Relaxed structures: Ga2Al3As5

Films of Ga2Al3As5 with (100) faces were cut to different thicknesses. Each has the bulk's composition, and bare surfaces. Indices refer to the conventional cell of the ordered crystal (Imm2). On the cubic axes of the simpler crystal in which Al and Ga aren't told apart, (100) is of the type {110}. The in-plane lattice was held at the bulk's, and all atoms relaxed.

Ga2Al3As5 (Imm2), relaxed in PBE (VASP):
{"group": "Imm2", "cell": {"a": 4.063, "b": 20.295, "c": 5.731}, "sites": [["Al", "2a", 0, 0, 0], ["Al", "4d", 0, 0.2001, 0.9997], ["As", "2b", 0, 0.5, 0.2517], ["As", "4d", 0, 0.1001, 0.2484], ["As", "4d", 0, 0.2997, 0.251], ["Ga", "4d", 0, 0.4, 0]]}

The (100) surface of Ga2Al3As5 (Imm2), 4.1 Å film, relaxed in PBE (VASP):
20
Lattice="5.7315 0 0 0 20.2951 0 0 0 15.0349" pbc="T T F"
As 4.08 0 6.247
As 4.076 4.066 6.262
As 4.067 8.118 6.274
As 4.067 12.177 6.274
As 4.076 16.229 6.262
Ga 3.087 2.027 7.243
Ga 3.087 18.268 7.243
Al 3.096 6.086 7.262
Al 3.088 10.148 7.254
Al 3.096 14.209 7.262
Al 0.223 0 7.781
Al 0.23 4.062 7.773
Ga 0.222 8.12 7.792
Ga 0.222 12.175 7.792
Al 0.23 16.234 7.773
As 1.201 2.029 8.761
As 1.21 6.082 8.773
As 1.215 10.148 8.788
As 1.21 14.213 8.773
As 1.201 18.266 8.761

The (100) surface of Ga2Al3As5 (Imm2), 6.1 Å film, relaxed in PBE (VASP):
30
Lattice="5.7315 0 0 0 20.2951 0 0 0 17.0698" pbc="T T F"
As 4.32 0 6.275
As 4.321 4.071 6.281
As 4.319 8.122 6.262
As 4.319 12.173 6.262
As 4.321 16.224 6.281
Ga 3.084 2.035 6.9
Al 3.093 6.1 6.909
Al 3.088 10.148 6.891
Al 3.093 14.195 6.909
Ga 3.084 18.26 6.9
Al 5.465 0 8.535
As 1.199 2.039 8.535
Al 5.458 4.074 8.535
As 1.226 6.092 8.535
Ga 5.455 8.122 8.535
As 1.236 10.148 8.535
Ga 5.455 12.173 8.535
As 1.226 14.203 8.535
Al 5.458 16.221 8.535
As 1.199 18.256 8.535
Ga 3.084 2.035 10.169
Al 3.093 6.1 10.161
Al 3.088 10.148 10.179
Al 3.093 14.195 10.161
Ga 3.084 18.26 10.169
As 4.32 0 10.794
As 4.321 4.071 10.788
As 4.319 8.122 10.808
As 4.319 12.173 10.808
As 4.321 16.224 10.788

The (100) surface of Ga2Al3As5 (Imm2), 8.1 Å film, relaxed in PBE (VASP):
40
Lattice="5.7315 0 0 0 20.2951 0 0 0 19.1047" pbc="T T F"
As 4.314 0 6.238
As 4.319 4.074 6.255
As 4.326 8.123 6.268
As 4.326 12.172 6.268
As 4.319 16.221 6.255
Ga 3.141 2.036 6.988
Al 3.161 6.1 7.023
Al 3.16 10.148 7.018
Al 3.161 14.195 7.023
Ga 3.141 18.259 6.988
Al 5.567 0 8.39
Al 5.564 4.066 8.403
Ga 5.575 8.121 8.433
Ga 5.575 12.174 8.433
Al 5.564 16.229 8.403
As 1.269 2.033 8.575
As 1.293 6.081 8.602
As 1.304 10.148 8.615
As 1.293 14.214 8.602
As 1.269 18.262 8.575
As 4.169 0 10.49
As 4.159 4.066 10.503
As 4.135 8.115 10.53
As 4.135 12.18 10.53
As 4.159 16.229 10.503
Ga 2.71 2.027 10.671
Al 2.698 6.082 10.702
Al 2.701 10.148 10.715
Al 2.698 14.213 10.702
Ga 2.71 18.268 10.671
Al 0.294 0 12.086
Al 0.296 4.048 12.082
Ga 0.276 8.112 12.117
Ga 0.276 12.183 12.117
Al 0.296 16.247 12.082
As 1.46 2.024 12.837
As 1.453 6.074 12.849
As 1.453 14.222 12.849
As 1.46 18.271 12.837
As 1.448 10.148 12.867
